Computed properties of Cs2HgI (Cmcm)

Cs2HgI was derived from Cs2HgBr (Cmcm) by replacing Br by I.

Method
r2SCAN: meta-GGA DFT, gave the structure
HSE06: hybrid DFT, relaxed for itself
PBEsol: plane-wave DFT, relaxed for itself

Computing times, on virtual CPUs of a shared AMD EPYC server
Method | k-points | One run
r2SCAN | 7×7×7 | 1.8 min on 2 CPUs
PBEsol | 7×7×7 | 2 min on 1 CPU
r2SCAN+SOC | 7×7×7 | 86 s on 6 CPUs
HISS | 6×6×6 | 57 s on 16 CPUs
HSE06 | 6×6×6 | 52 s on 16 CPUs
One run is the wall time to compute the 8-atom cell from scratch, at fixed geometry with those k-points, plus any analysis of its bands, orbitals and charges, which differs between methods.

The formation energy's elemental references include the I2 molecule. HSE06 tends to make a metal's bands too wide and its moments too large, so a GGA is often nearer to measurement. The density of states is a broadened average over interpolated bands, and can be 20% or more from the value at the Fermi level itself.

Structure
The crystal is orthorhombic (Cmcm). Its primitive cell in POSCAR format:
Cs2HgI
1.0
5.4902 0 0
0 0 5.3929
2.7451 -15.3064 0
I Cs Hg
2 4 2
Direct
0.1912 0.75 0.6176
0.8088 0.25 0.3824
0.0644 0.75 0.8712
0.9356 0.25 0.1288
0.3176 0.75 0.3649
0.6824 0.25 0.6351
0.4768 0.75 0.0464
0.5232 0.25 0.9536

Properties
Formation energy (eV/atom): r2SCAN gives −1.048, HSE06 gives −0.961, PBEsol gives −0.935
Volume per atom (Å³): r2SCAN gives 56.65, HSE06 gives 59.23, PBEsol gives 53.68
Bulk modulus (GPa): PBEsol gives 7
Density of states at E_F (states/eV per atom): r2SCAN gives 0.41, HSE06 gives 0.43, PBEsol gives 0.38
Shear modulus (GPa): PBEsol gives 4
Debye temperature from elasticity (K): PBEsol gives 78

It has no band gap in r2SCAN. It has none in HISS or HSE06 either. With 9×10×9 k-points in place of 7×7×7, r2SCAN gives a density of states at E_F of 0.47 states/eV per atom.

Stability
At 0 K, r2SCAN finds no imaginary vibration at the zone centre.